Cubic MnCoS from first principles

MnCoS was built from MnCoTe (F-43m) by replacing Te by S, then rearranging the Mn and S atoms into a pattern of space group P-43m.

How was it computed?
We optimised the atoms and lattice with plane-wave PBEsol in VASP, keeping the symmetry. We then ran SCAN (VASP) on the result. For comparison we relaxed it with the machine-learned potential SevenNet-l3i5.

Computing times, on virtual CPUs of a shared server
Method | k-points | One run
PBEsol (VASP) | 6×6×6 | 3.9 min on 2 CPUs
SCAN (VASP) | 6×6×6 | 8.1 min on 8 CPUs
SevenNet-l3i5 | n/a | 1 s on 1 CPU
One run is the wall time to compute the 12-atom cell from scratch, at fixed geometry with those k-points, plus any analysis of its bands, orbitals and charges, which differs between methods.

The density of states is a broadened average over interpolated bands, and can be 20% or more from the value at the Fermi level itself. The formation energy's elemental references include antiferromagnetic fcc Mn and the S8 molecule. The spins were started parallel, and another order may lie lower.

Where are the atoms?
data_MnCoS
_symmetry_space_group_name_H-M 'P-43m'
_symmetry_Int_Tables_number 215
_cell_length_a 5.419
_cell_length_b 5.419
_cell_length_c 5.419
_cell_angle_alpha 90
_cell_angle_beta 90
_cell_angle_gamma 90
loop_
_atom_site_label
_atom_site_fract_x
_atom_site_fract_y
_atom_site_fract_z
Mn1 0 0 0.5
S1 0.5 0.5 0.5
Co1 0.2668 0.2668 0.2668
S2 0 0.5 0.5
Mn2 0 0 0

What is known of its stability?
At 0 K, SevenNet-l3i5 finds it unstable, with imaginary vibration at the zone centre (down to 72i cm⁻¹). In PBEsol another ordering, of space group F-43m, lies 169 meV/atom lower.

What does the calculation predict?
Formation energy (eV/atom): PBEsol gives 0.060, SevenNet-l3i5 gives −0.023
Spin moment per atom (μB): PBEsol gives 1.17, SCAN gives 1.32
Volume per atom (Å³): PBEsol gives 13.26, SevenNet-l3i5 gives 13.03
Bulk modulus (GPa): SevenNet-l3i5 gives 159
Density of states within 0.4 eV of E_F (states/eV per atom): PBEsol gives 0.79, SCAN gives 0.58

It has no band gap in PBEsol, and the states at the Fermi level are mainly Co d and Mn d.